Monoclinic Ta3Nb2VAsP5 from first principles

This crystal was built from Ta3Nb3AsP5 (Cm; itself made from NbP by substitution) by replacing 33.3% of the Nb by V in an ordered pattern.

How was it computed?
VASP relaxed the cell in PBEsol, with PBE PAW potentials (P, V_sv, As, Nb_sv, Ta_pv), a 500 eV cutoff, Gaussian smearing of 0.1 eV. A copy was also relaxed with the machine-learned potential MACE-MPA-0.

Computing times, on virtual CPUs of a shared server
Method | k-points | One run
PBEsol (VASP) | 9×9×3 | not given
rSCAN (GPAW) | 9×9×3 | 9.6 min on 8 CPUs
MACE-MPA-0 | n/a | under 1 s on 1 CPU
One run is the wall time to compute the 12-atom cell from scratch, at fixed geometry with those k-points, plus any analysis of its bands, orbitals and charges, which differs between methods.

The density of states is a broadened average over interpolated bands, and can be 20% or more from the value at the Fermi level itself. The formation energy's elemental references include orthorhombic P.

What does the calculation predict?
Property | Method and value
Formation energy (eV/atom) | PBEsol gives −0.954, MACE-MPA-0 gives −0.833
Volume per atom (Å³) | PBEsol gives 15.35, MACE-MPA-0 gives 15.45
Bulk modulus (GPa) | MACE-MPA-0 gives 201
Density of states within 0.4 eV of E_F (states/eV per atom) | PBEsol gives 0.26

It has no band gap in PBEsol, and the states at the Fermi level are mainly Ta d, V d and Nb d.

What is known of its stability?
At 0 K, MACE-MPA-0 finds no imaginary vibration in a supercell of 24 atoms.

Where are the atoms?
data_Ta3Nb2VAsP5
_symmetry_space_group_name_H-M 'Cm'
_symmetry_Int_Tables_number 8
_cell_length_a 11.704
_cell_length_b 3.318
_cell_length_c 9.893
_cell_angle_alpha 90
_cell_angle_beta 106.44
_cell_angle_gamma 90
loop_
_atom_site_label
_atom_site_fract_x
_atom_site_fract_y
_atom_site_fract_z
P1 0.9156 0 0.9733
P2 0.6681 0 0.0587
P3 0.6627 0 0.7172
P4 0.9217 0 0.315
P5 0.6652 0 0.3902
As1 0.9219 0 0.6298
V1 0.5036 0 0.4947
Nb1 0.2463 0 0.5818
Nb2 0.2519 0 0.2533
Ta1 0.5008 0 0.8371
Ta2 0.2475 0 0.9147
Ta3 0.4989 0 0.1689